Relaxed structures: Ti6CuGa2

One point defect at a time was put into Ti6CuGa2: Ti vacancy (13-fold site); Ti vacancy (12-fold site); Ga vacancy. The perfect cell has 27 atoms. Its lattice was held, and the atoms relaxed.

Ti6CuGa2 (P-62m), relaxed in r2SCAN+D3(BJ)-ATM:
{"group": "P-62m", "cell": {"a": 7.267, "c": 3.126}, "sites": [["Cu", "1a", 0, 0, 0], ["Ga", "2d", "1/3", "2/3", 0.5], ["Ti", "3f", 0, 0.6038, 0], ["Ti", "3g", 0, 0.266, 0.5]]}

A neutral Ti vacancy (13-fold site) in Ti6CuGa2 (P-62m), 27-atom cell, relaxed in r2SCAN:
{"group": "Amm2", "cell": {"a": 9.421, "b": 12.63, "c": 7.292}, "sites": [["Cu", "2a", 0, 0, 0.9885], ["Cu", "4c", 0.3324, 0, 0.0034], ["Ga", "4e", 0.5, 0.1706, 0.5049], ["Ga", "8f", 0.1521, 0.1601, 0.4956], ["Ti", "2b", 0.5, 0, 0.7386], ["Ti", "4c", 0.1712, 0, 0.7324], ["Ti", "4c", 0.3487, 0, 0.4013], ["Ti", "4d", 0, 0.1957, 0.8056], ["Ti", "4e", 0.5, 0.1327, 0.1354], ["Ti", "8f", 0.1623, 0.1323, 0.131], ["Ti", "8f", 0.3175, 0.1998, 0.8013]]}

A neutral Ti vacancy (13-fold site) in Ti6CuGa2 (P-62m), 27-atom cell, relaxed in PBEsol:
{"group": "Amm2", "cell": {"a": 9.313, "b": 12.557, "c": 7.25}, "sites": [["Cu", "2a", 0, 0, 0.0088], ["Cu", "4c", 0.3318, 0, 0.9964], ["Ga", "4e", 0.5, 0.1706, 0.4953], ["Ga", "8f", 0.152, 0.1595, 0.5049], ["Ti", "2b", 0.5, 0, 0.263], ["Ti", "4c", 0.1703, 0, 0.2685], ["Ti", "4c", 0.3475, 0, 0.5996], ["Ti", "4d", 0, 0.1954, 0.1946], ["Ti", "4e", 0.5, 0.1335, 0.8637], ["Ti", "8f", 0.1619, 0.1342, 0.8683], ["Ti", "8f", 0.3181, 0.1994, 0.1985]]}

A neutral Ti vacancy (13-fold site) in Ti6CuGa2 (P-62m), 27-atom cell, relaxed in r2SCAN+D3(BJ)-ATM:
{"group": "Amm2", "cell": {"a": 9.377, "b": 12.587, "c": 7.267}, "sites": [["Cu", "2a", 0, 0, 0.9891], ["Cu", "4c", 0.332, 0, 0.0031], ["Ga", "4e", 0.5, 0.1706, 0.5047], ["Ga", "8f", 0.152, 0.1601, 0.4956], ["Ti", "2b", 0.5, 0, 0.7382], ["Ti", "4c", 0.1706, 0, 0.7316], ["Ti", "4c", 0.3482, 0, 0.401], ["Ti", "4d", 0, 0.1956, 0.8058], ["Ti", "4e", 0.5, 0.1329, 0.1353], ["Ti", "8f", 0.1622, 0.1325, 0.1317], ["Ti", "8f", 0.318, 0.1997, 0.8014]]}

A neutral Ti vacancy (12-fold site) in Ti6CuGa2 (P-62m), 27-atom cell, relaxed in r2SCAN:
{"group": "Amm2", "cell": {"a": 9.421, "b": 12.63, "c": 7.292}, "sites": [["Cu", "2a", 0, 0, 0.0088], ["Cu", "4c", 0.3585, 0, 0.9682], ["Ga", "4e", 0.5, 0.1691, 0.5083], ["Ga", "8f", 0.1689, 0.1659, 0.5008], ["Ti", "2a", 0, 0, 0.3887], ["Ti", "4c", 0.1558, 0, 0.7402], ["Ti", "4c", 0.338, 0, 0.4023], ["Ti", "4d", 0, 0.2018, 0.8035], ["Ti", "4e", 0.5, 0.1324, 0.1514], ["Ti", "8f", 0.179, 0.1275, 0.1274], ["Ti", "8f", 0.332, 0.1975, 0.8025]]}

A neutral Ti vacancy (12-fold site) in Ti6CuGa2 (P-62m), 27-atom cell, relaxed in PBEsol:
{"group": "Amm2", "cell": {"a": 9.313, "b": 12.557, "c": 7.25}, "sites": [["Cu", "2b", 0.5, 0, 0.9914], ["Cu", "4c", 0.1403, 0, 0.0339], ["Ga", "4d", 0, 0.168, 0.4902], ["Ga", "8f", 0.3326, 0.166, 0.4995], ["Ti", "2b", 0.5, 0, 0.6141], ["Ti", "4c", 0.1633, 0, 0.5982], ["Ti", "4c", 0.3444, 0, 0.2623], ["Ti", "4d", 0, 0.1335, 0.8475], ["Ti", "4e", 0.5, 0.2011, 0.1962], ["Ti", "8f", 0.169, 0.1975, 0.1967], ["Ti", "8f", 0.3195, 0.1284, 0.8715]]}

A neutral Ti vacancy (12-fold site) in Ti6CuGa2 (P-62m), 27-atom cell, relaxed in r2SCAN+D3(BJ)-ATM:
{"group": "Amm2", "cell": {"a": 9.377, "b": 12.587, "c": 7.267}, "sites": [["Cu", "2b", 0.5, 0, 0.0084], ["Cu", "4c", 0.141, 0, 0.9673], ["Ga", "4d", 0, 0.1689, 0.5087], ["Ga", "8f", 0.3312, 0.166, 0.5007], ["Ti", "2b", 0.5, 0, 0.3886], ["Ti", "4c", 0.1621, 0, 0.4028], ["Ti", "4c", 0.3439, 0, 0.7394], ["Ti", "4d", 0, 0.1325, 0.1515], ["Ti", "4e", 0.5, 0.2017, 0.8035], ["Ti", "8f", 0.1679, 0.1973, 0.8028], ["Ti", "8f", 0.3211, 0.1276, 0.1276]]}

A neutral Ga vacancy in Ti6CuGa2 (P-62m), 27-atom cell, relaxed in r2SCAN:
{"group": "P-6", "cell": {"a": 7.292, "c": 9.421}, "sites": [["Cu", "1b", 0, 0, 0.5], ["Cu", "2g", 0, 0, 0.1318], ["Ga", "1e", "2/3", "1/3", 0], ["Ga", "2h", "1/3", "2/3", 0.2521], ["Ga", "2i", "2/3", "1/3", 0.3605], ["Ti", "3j", 0.0791, 0.7039, 0], ["Ti", "3k", 0.0405, 0.4207, 0.5], ["Ti", "6l", 0.0127, 0.7391, 0.3322], ["Ti", "6l", 0.3891, 0.0472, 0.172]]}

A neutral Ga vacancy in Ti6CuGa2 (P-62m), 27-atom cell, relaxed in PBEsol:
{"group": "P-6", "cell": {"a": 7.25, "c": 9.313}, "sites": [["Cu", "1b", 0, 0, 0.5], ["Cu", "2g", 0, 0, 0.1301], ["Ga", "1e", "2/3", "1/3", 0], ["Ga", "2h", "1/3", "2/3", 0.2518], ["Ga", "2i", "2/3", "1/3", 0.3583], ["Ti", "3j", 0.0821, 0.6956, 0], ["Ti", "3k", 0.0443, 0.4223, 0.5], ["Ti", "6l", 0.0099, 0.7354, 0.3331], ["Ti", "6l", 0.3815, 0.0462, 0.1702]]}

A neutral Ga vacancy in Ti6CuGa2 (P-62m), 27-atom cell, relaxed in r2SCAN+D3(BJ)-ATM:
{"group": "P-6", "cell": {"a": 7.267, "c": 9.377}, "sites": [["Cu", "1b", 0, 0, 0.5], ["Cu", "2g", 0, 0, 0.1314], ["Ga", "1e", "2/3", "1/3", 0], ["Ga", "2h", "1/3", "2/3", 0.2524], ["Ga", "2i", "2/3", "1/3", 0.3605], ["Ti", "3j", 0.0802, 0.703, 0], ["Ti", "3k", 0.0414, 0.4213, 0.5], ["Ti", "6l", 0.0123, 0.7389, 0.3321], ["Ti", "6l", 0.3886, 0.0474, 0.1718]]}
